Relaxed structures: LaRhNiP2

In LaRhNiP2, every Rh atom was replaced by Cu, Ru or Pd. Each began in the structure of LaRhNiP2, and the atoms and the lattice relaxed within its symmetry.

LaRhNiP2 (I-4m2), relaxed in LDA (VASP):
{"group": "I-4m2", "cell": {"a": 4.006, "c": 9.635}, "sites": [["La", "2a", 0, 0, 0], ["Ni", "2d", 0, 0.5, 0.75], ["P", "4e", 0, 0, 0.3759], ["Rh", "2c", 0, 0.5, 0.25]]}

LaRhNiP2 (I-4m2), relaxed in r2SCAN (our DFT code):
{"group": "I-4m2", "cell": {"a": 4.07, "c": 9.775}, "sites": [["La", "2a", 0, 0, 0], ["Ni", "2d", 0, 0.5, 0.75], ["P", "4e", 0, 0, 0.3738], ["Rh", "2c", 0, 0.5, 0.25]]}

LaRhNiP2 (I-4m2), relaxed in r2SCAN-L (VASP):
{"group": "I-4m2", "cell": {"a": 4.079, "c": 9.809}, "sites": [["La", "2a", 0, 0, 0], ["Ni", "2d", 0, 0.5, 0.75], ["P", "4e", 0, 0, 0.3752], ["Rh", "2c", 0, 0.5, 0.25]]}

LaRhNiP2 (I-4m2), relaxed in HSE06 (our DFT code):
{"group": "I-4m2", "cell": {"a": 4.067, "c": 9.605}, "sites": [["La", "2a", 0, 0, 0], ["Ni", "2d", 0, 0.5, 0.75], ["P", "4e", 0, 0, 0.3759], ["Rh", "2c", 0, 0.5, 0.25]]}

LaCuNiP2 (I-4m2), relaxed in LDA (VASP):
{"group": "I-4m2", "cell": {"a": 3.88, "c": 10.274}, "sites": [["Cu", "2c", 0, 0.5, 0.25], ["La", "2a", 0, 0, 0], ["Ni", "2d", 0, 0.5, 0.75], ["P", "4e", 0, 0, 0.3659]]}

LaCuNiP2 (I-4m2), relaxed in r2SCAN (our DFT code):
{"group": "I-4m2", "cell": {"a": 3.906, "c": 10.798}, "sites": [["Cu", "2c", 0, 0.5, 0.25], ["La", "2a", 0, 0, 0], ["Ni", "2d", 0, 0.5, 0.75], ["P", "4e", 0, 0, 0.3613]]}

LaCuNiP2 (I-4m2), relaxed in r2SCAN-L (VASP):
{"group": "I-4m2", "cell": {"a": 3.909, "c": 10.839}, "sites": [["Cu", "2c", 0, 0.5, 0.25], ["La", "2a", 0, 0, 0], ["Ni", "2d", 0, 0.5, 0.75], ["P", "4e", 0, 0, 0.3625]]}

LaCuNiP2 (I-4m2), relaxed in HSE06 (our DFT code) (doubtful: it relaxed to a cell whose proportions differ from the given one's by over 8%):
{"group": "I-4m2", "cell": {"a": 4.065, "c": 9.498}, "sites": [["Cu", "2c", 0, 0.5, 0.25], ["La", "2a", 0, 0, 0], ["Ni", "2d", 0, 0.5, 0.75], ["P", "4e", 0, 0, 0.3764]]}

LaRuNiP2 (I-4m2), relaxed in LDA (VASP):
{"group": "I-4m2", "cell": {"a": 3.758, "c": 11.485}, "sites": [["La", "2a", 0, 0, 0], ["Ni", "2d", 0, 0.5, 0.75], ["P", "4e", 0, 0, 0.3617], ["Ru", "2c", 0, 0.5, 0.25]]}

LaRuNiP2 (I-4m2), relaxed in r2SCAN (our DFT code):
{"group": "I-4m2", "cell": {"a": 3.8, "c": 11.84}, "sites": [["La", "2a", 0, 0, 0], ["Ni", "2d", 0, 0.5, 0.75], ["P", "4e", 0, 0, 0.358], ["Ru", "2c", 0, 0.5, 0.25]]}

LaRuNiP2 (I-4m2), relaxed in r2SCAN-L (VASP):
{"group": "I-4m2", "cell": {"a": 3.812, "c": 11.806}, "sites": [["La", "2a", 0, 0, 0], ["Ni", "2d", 0, 0.5, 0.75], ["P", "4e", 0, 0, 0.3597], ["Ru", "2c", 0, 0.5, 0.25]]}

LaRuNiP2 (I-4m2), relaxed in HSE06 (our DFT code):
{"group": "I-4m2", "cell": {"a": 3.77, "c": 11.744}, "sites": [["La", "2a", 0, 0, 0], ["Ni", "2d", 0, 0.5, 0.75], ["P", "4e", 0, 0, 0.3603], ["Ru", "2c", 0, 0.5, 0.25]]}

LaPdNiP2 (I-4m2), relaxed in LDA (VASP):
{"group": "I-4m2", "cell": {"a": 4.049, "c": 9.625}, "sites": [["La", "2a", 0, 0, 0], ["Ni", "2d", 0, 0.5, 0.75], ["P", "4e", 0, 0, 0.3791], ["Pd", "2c", 0, 0.5, 0.25]]}

LaPdNiP2 (I-4m2), relaxed in r2SCAN (our DFT code):
{"group": "I-4m2", "cell": {"a": 4.123, "c": 9.731}, "sites": [["La", "2a", 0, 0, 0], ["Ni", "2d", 0, 0.5, 0.75], ["P", "4e", 0, 0, 0.3793], ["Pd", "2c", 0, 0.5, 0.25]]}

LaPdNiP2 (I-4m2), relaxed in r2SCAN-L (VASP):
{"group": "I-4m2", "cell": {"a": 4.132, "c": 9.766}, "sites": [["La", "2a", 0, 0, 0], ["Ni", "2d", 0, 0.5, 0.75], ["P", "4e", 0, 0, 0.3805], ["Pd", "2c", 0, 0.5, 0.25]]}

LaPdNiP2 (I-4m2), relaxed in HSE06 (our DFT code):
{"group": "I-4m2", "cell": {"a": 4.117, "c": 9.63}, "sites": [["La", "2a", 0, 0, 0], ["Ni", "2d", 0, 0.5, 0.75], ["P", "4e", 0, 0, 0.3805], ["Pd", "2c", 0, 0.5, 0.25]]}
